Relaxed structures: Y4RuNi3

In Y4RuNi3, every Ru atom was replaced by Fe, Ir or Pt. Each began in the structure of Y4RuNi3, and the atoms and the lattice relaxed within its symmetry.

Y4RuNi3 (I4/mmm), relaxed in HSE06:
{"group": "I4/mmm", "cell": {"a": 4.771, "c": 27.067}, "sites": [["Ni", "4e", 0, 0, 0.0613], ["Ni", "4e", 0, 0, 0.1876], ["Ni", "4e", 0, 0, 0.4386], ["Ru", "4e", 0, 0, 0.3138], ["Y", "4c", 0, 0.5, 0], ["Y", "4d", 0, 0.5, 0.25], ["Y", "8g", 0, 0.5, 0.1248]]}

Y4FeNi3 (I4/mmm), relaxed in PBEsol:
{"group": "I4/mmm", "cell": {"a": 4.687, "c": 26.595}, "sites": [["Fe", "4e", 0, 0, 0.3133], ["Ni", "4e", 0, 0, 0.0618], ["Ni", "4e", 0, 0, 0.1882], ["Ni", "4e", 0, 0, 0.4375], ["Y", "4c", 0, 0.5, 0], ["Y", "4d", 0, 0.5, 0.25], ["Y", "8g", 0, 0.5, 0.126]]}

Y4FeNi3 (I4/mmm), relaxed in HSE06:
{"group": "I4/mmm", "cell": {"a": 4.75, "c": 27.034}, "sites": [["Fe", "4e", 0, 0, 0.3141], ["Ni", "4e", 0, 0, 0.0602], ["Ni", "4e", 0, 0, 0.1882], ["Ni", "4e", 0, 0, 0.4372], ["Y", "4c", 0, 0.5, 0], ["Y", "4d", 0, 0.5, 0.25], ["Y", "8g", 0, 0.5, 0.1249]]}

Y4IrNi3 (I4/mmm), relaxed in PBEsol:
{"group": "I4/mmm", "cell": {"a": 4.731, "c": 26.859}, "sites": [["Ir", "4e", 0, 0, 0.3129], ["Ni", "4e", 0, 0, 0.0623], ["Ni", "4e", 0, 0, 0.186], ["Ni", "4e", 0, 0, 0.4388], ["Y", "4c", 0, 0.5, 0], ["Y", "4d", 0, 0.5, 0.25], ["Y", "8g", 0, 0.5, 0.1241]]}

Y4IrNi3 (I4/mmm), relaxed in HSE06:
{"group": "I4/mmm", "cell": {"a": 4.782, "c": 27.113}, "sites": [["Ir", "4e", 0, 0, 0.313], ["Ni", "4e", 0, 0, 0.0622], ["Ni", "4e", 0, 0, 0.1866], ["Ni", "4e", 0, 0, 0.4385], ["Y", "4c", 0, 0.5, 0], ["Y", "4d", 0, 0.5, 0.25], ["Y", "8g", 0, 0.5, 0.1244]]}

Y4PtNi3 (I4/mmm), relaxed in PBEsol:
{"group": "I4/mmm", "cell": {"a": 4.764, "c": 26.932}, "sites": [["Ni", "4e", 0, 0, 0.0626], ["Ni", "4e", 0, 0, 0.1847], ["Ni", "4e", 0, 0, 0.4397], ["Pt", "4e", 0, 0, 0.3127], ["Y", "4c", 0, 0.5, 0], ["Y", "4d", 0, 0.5, 0.25], ["Y", "8g", 0, 0.5, 0.1231]]}

Y4PtNi3 (I4/mmm), relaxed in HSE06:
{"group": "I4/mmm", "cell": {"a": 4.822, "c": 27.197}, "sites": [["Ni", "4e", 0, 0, 0.0626], ["Ni", "4e", 0, 0, 0.1847], ["Ni", "4e", 0, 0, 0.4395], ["Pt", "4e", 0, 0, 0.3125], ["Y", "4c", 0, 0.5, 0], ["Y", "4d", 0, 0.5, 0.25], ["Y", "8g", 0, 0.5, 0.1235]]}
